Relaxed structures: In2BSb3

In In2BSb3, one Sb atom in 15 (next to 2 B) was replaced by S, Se or Bi. All runs used one cell of 30 atoms, in which the atoms and the lattice relaxed.

In2BSb3 (I-4m2), relaxed in HSE06:
{"group": "I-4m2", "cell": {"a": 4.249, "c": 19.053}, "sites": [["B", "2a", 0, 0, 0], ["In", "4e", 0, 0, 0.3427], ["Sb", "2d", 0, 0.5, 0.75], ["Sb", "4f", 0, 0.5, 0.0631]]}

Bi substituting for Sb (next to 2 B) in In2BSb3 (I-4m2), 1 in 15, relaxed in r2SCAN:
30
Lattice="-4.2688 -8.5782 0 8.5372 -4.289 0 6.403 2.1446 9.5574" pbc="T T T"
B 4.264 -8.602 0.002
B 0.004 -4.266 0.002
B 8.537 -4.289 0.004
Sb 4.27 -10.735 1.205
Sb 4.259 -6.483 1.204
Sb 0.01 -6.384 1.204
Sb -0.002 -2.132 1.205
Bi 4.269 -2.144 1.21
In 6.409 -10.72 2.996
In 2.134 -6.434 3.019
In 6.396 -6.436 2.996
In 2.095 -2.144 3.052
In 6.442 -2.145 3.052
Sb 2.162 -8.57 4.796
Sb 6.403 -8.578 4.763
Sb 2.107 -4.297 4.796
Sb 6.399 -4.309 4.779
Sb 10.675 -4.269 4.779
In 4.258 -4.277 6.542
In 8.537 -4.289 6.54
In 4.279 -0.012 6.542
In 4.298 -8.565 6.572
In 8.508 -8.591 6.572
Sb 4.273 -6.407 8.344
Sb 8.538 -6.423 8.337
Sb 8.537 -2.155 8.337
Sb 12.801 -2.171 8.344
Sb 4.269 -2.144 8.346
B 6.406 -6.316 9.522
B 10.668 -2.262 9.522

Bi substituting for Sb (next to 2 B) in In2BSb3 (I-4m2), 1 in 15, relaxed in PBEsol:
30
Lattice="-4.2154 -8.5487 0 8.4278 -4.2729 0 6.3216 2.1379 9.5093" pbc="T T T"
B 4.208 -8.578 0.004
B 8.428 -4.273 0.006
B 0.004 -4.244 0.004
Sb 4.209 -10.7 1.171
Sb 4.202 -6.47 1.172
Sb 0.01 -6.351 1.172
Sb 0.003 -2.122 1.171
Bi 4.214 -2.136 1.158
In 6.323 -10.682 2.977
In 2.106 -6.411 3.006
In 6.317 -6.412 2.977
In 2.077 -2.138 3.034
In 6.351 -2.135 3.034
Sb 6.32 -8.547 4.732
Sb 6.316 -4.293 4.747
Sb 10.54 -4.253 4.747
Sb 2.141 -8.541 4.77
Sb 2.072 -4.28 4.77
In 4.201 -4.259 6.523
In 8.428 -4.273 6.521
In 4.226 -0.014 6.523
In 8.391 -8.562 6.562
In 4.249 -8.533 6.562
Sb 4.218 -6.378 8.32
Sb 8.427 -6.396 8.312
Sb 12.638 -2.168 8.32
Sb 4.214 -2.136 8.321
Sb 8.428 -2.15 8.312
B 6.324 -6.277 9.477
B 10.532 -2.269 9.477

Bi substituting for Sb (next to 2 B) in In2BSb3 (I-4m2), 1 in 15, relaxed in HSE06:
30
Lattice="-4.2536 -8.5379 0 8.5068 -4.2688 0 6.3802 2.1345 9.5406" pbc="T T T"
B 4.25 -8.558 0
B 0.004 -4.249 0
B 0 0 0.002
Sb 4.258 -10.683 1.199
Sb 0.01 -6.36 1.198
Sb 4.244 -6.447 1.198
Sb -0.005 -2.124 1.199
Bi 4.253 -2.134 1.214
In 6.388 -10.67 2.99
In 2.127 -6.403 3.009
In 6.372 -6.406 2.99
In 2.081 -2.133 3.044
In 6.426 -2.136 3.044
Sb 2.151 -8.529 4.786
Sb 6.38 -8.538 4.757
Sb 2.102 -4.277 4.786
Sb 6.377 -4.289 4.772
Sb 10.637 -4.249 4.772
In 4.243 -4.258 6.532
In 8.507 -4.269 6.531
In 4.264 -0.011 6.532
In 4.279 -8.526 6.558
In 8.481 -8.549 6.558
Sb 4.257 -6.38 8.332
Sb 8.508 -6.394 8.327
Sb 12.757 -2.157 8.332
Sb 4.253 -2.134 8.335
Sb 8.505 -2.144 8.327
B 6.383 -6.303 9.507
B 10.63 -2.235 9.507
